Relaxed structures: Ag2Sb2MnS6

In Ag2Sb2MnS6, every S atom was replaced by Se or Te. Each began in the structure of Ag2Sb2MnS6, and the atoms and the lattice relaxed within its symmetry.

Ag2Sb2MnS6 (C2/m), spin-polarized, relaxed in PBEsol:
{"group": "C2/m", "cell": {"a": 6.536, "b": 11.073, "c": 6.55, "beta": 110.96}, "sites": [["Ag", "4g", 0, 0.1784, 0], ["Mn", "2c", 0, 0, 0.5], ["S", "4i", 0.1996, 0, 0.2681], ["S", "8j", 0.2355, 0.155, 0.7367], ["Sb", "4h", 0, 0.3321, 0.5]]}

Ag2Sb2MnS6 (C2/m), spin-polarized, relaxed in r2SCAN+rVV10:
{"group": "C2/m", "cell": {"a": 6.511, "b": 11.19, "c": 6.649, "beta": 110.19}, "sites": [["Ag", "4g", 0, 0.1711, 0], ["Mn", "2c", 0, 0, 0.5], ["S", "4i", 0.2286, 0, 0.2576], ["S", "8j", 0.2438, 0.1645, 0.7368], ["Sb", "4h", 0, 0.3333, 0.5]]}

Ag2Sb2MnS6 (C2/m), spin-polarized, relaxed in HSE06:
{"group": "C2/m", "cell": {"a": 6.514, "b": 11.223, "c": 6.814, "beta": 110.12}, "sites": [["Ag", "4g", 0, 0.1688, 0], ["Mn", "2c", 0, 0, 0.5], ["S", "4i", 0.2336, 0, 0.264], ["S", "8j", 0.2448, 0.1693, 0.7289], ["Sb", "4h", 0, 0.3333, 0.5]]}

Ag2Sb2MnSe6 (C2/m), spin-polarized, relaxed in PBEsol:
{"group": "C2/m", "cell": {"a": 6.795, "b": 11.575, "c": 6.807, "beta": 110.87}, "sites": [["Ag", "4g", 0, 0.1782, 0], ["Mn", "2c", 0, 0, 0.5], ["Sb", "4h", 0, 0.331, 0.5], ["Se", "4i", 0.204, 0, 0.2625], ["Se", "8j", 0.2401, 0.1541, 0.7451]]}

Ag2Sb2MnSe6 (C2/m), spin-polarized, relaxed in r2SCAN+rVV10:
{"group": "C2/m", "cell": {"a": 6.808, "b": 11.663, "c": 6.918, "beta": 110.68}, "sites": [["Ag", "4g", 0, 0.1736, 0], ["Mn", "2c", 0, 0, 0.5], ["Sb", "4h", 0, 0.3313, 0.5], ["Se", "4i", 0.2205, 0, 0.2553], ["Se", "8j", 0.2471, 0.1606, 0.7444]]}

Ag2Sb2MnSe6 (C2/m), spin-polarized, relaxed in HSE06:
{"group": "C2/m", "cell": {"a": 6.801, "b": 11.713, "c": 7.09, "beta": 110.42}, "sites": [["Ag", "4g", 0, 0.1713, 0], ["Mn", "2c", 0, 0, 0.5], ["Sb", "4h", 0, 0.3322, 0.5], ["Se", "4i", 0.2282, 0, 0.2582], ["Se", "8j", 0.2475, 0.1671, 0.7358]]}

Ag2Sb2MnTe6 (C2/m), spin-polarized, relaxed in PBEsol:
{"group": "C2/m", "cell": {"a": 7.232, "b": 12.327, "c": 7.175, "beta": 110.75}, "sites": [["Ag", "4g", 0, 0.1775, 0], ["Mn", "2c", 0, 0, 0.5], ["Sb", "4h", 0, 0.329, 0.5], ["Te", "4i", 0.2098, 0, 0.2575], ["Te", "8j", 0.2446, 0.1525, 0.755]]}

Ag2Sb2MnTe6 (C2/m), spin-polarized, relaxed in r2SCAN+rVV10:
{"group": "C2/m", "cell": {"a": 7.279, "b": 12.448, "c": 7.306, "beta": 110.64}, "sites": [["Ag", "4g", 0, 0.1741, 0], ["Mn", "2c", 0, 0, 0.5], ["Sb", "4h", 0, 0.3286, 0.5], ["Te", "4i", 0.2192, 0, 0.2535], ["Te", "8j", 0.2498, 0.3427, 0.2456]]}

Ag2Sb2MnTe6 (C2/m), spin-polarized, relaxed in HSE06:
{"group": "C2/m", "cell": {"a": 7.317, "b": 12.467, "c": 7.489, "beta": 111.2}, "sites": [["Ag", "4g", 0, 0.1731, 0], ["Mn", "2c", 0, 0, 0.5], ["Sb", "4h", 0, 0.329, 0.5], ["Te", "4i", 0.2184, 0, 0.2509], ["Te", "8j", 0.2471, 0.3367, 0.2537]]}

Ag2Sb2MnSe6 (C2/m), held on the lattice of Ag2Sb2MnS6, spin-polarized, relaxed in r2SCAN:
{"group": "C2/m", "cell": {"a": 6.542, "b": 11.245, "c": 6.72, "beta": 110.24}, "sites": [["Ag", "4g", 0, 0.1761, 0], ["Mn", "2c", 0, 0, 0.5], ["Sb", "4h", 0, 0.331, 0.5], ["Se", "4i", 0.2304, 0, 0.2481], ["Se", "8j", 0.2499, 0.1543, 0.7509]]}

Ag2Sb2MnSe6 (C2/m), held on the lattice of Ag2Sb2MnS6, spin-polarized, relaxed in PBEsol:
{"group": "C2/m", "cell": {"a": 6.536, "b": 11.073, "c": 6.55, "beta": 110.96}, "sites": [["Ag", "4g", 0, 0.1803, 0], ["Mn", "2c", 0, 0, 0.5], ["Sb", "4h", 0, 0.328, 0.5], ["Se", "4i", 0.2146, 0, 0.2568], ["Se", "8j", 0.2486, 0.3544, 0.2423]]}

Ag2Sb2MnSe6 (C2/m), held on the lattice of Ag2Sb2MnS6, spin-polarized, relaxed in r2SCAN+rVV10:
{"group": "C2/m", "cell": {"a": 6.51, "b": 11.19, "c": 6.65, "beta": 110.19}, "sites": [["Ag", "4g", 0, 0.1767, 0], ["Mn", "2c", 0, 0, 0.5], ["Sb", "4h", 0, 0.3306, 0.5], ["Se", "4i", 0.2322, 0, 0.2463], ["Se", "8j", 0.2492, 0.3473, 0.2466]]}

Ag2Sb2MnSe6 (C2/m), held on the lattice of Ag2Sb2MnS6, spin-polarized, relaxed in HSE06:
{"group": "C2/m", "cell": {"a": 6.513, "b": 11.225, "c": 6.816, "beta": 110.15}, "sites": [["Ag", "4g", 0, 0.1748, 0], ["Mn", "2c", 0, 0, 0.5], ["Sb", "4h", 0, 0.3314, 0.5], ["Se", "4i", 0.236, 0, 0.2472], ["Se", "8j", 0.2493, 0.341, 0.2541]]}
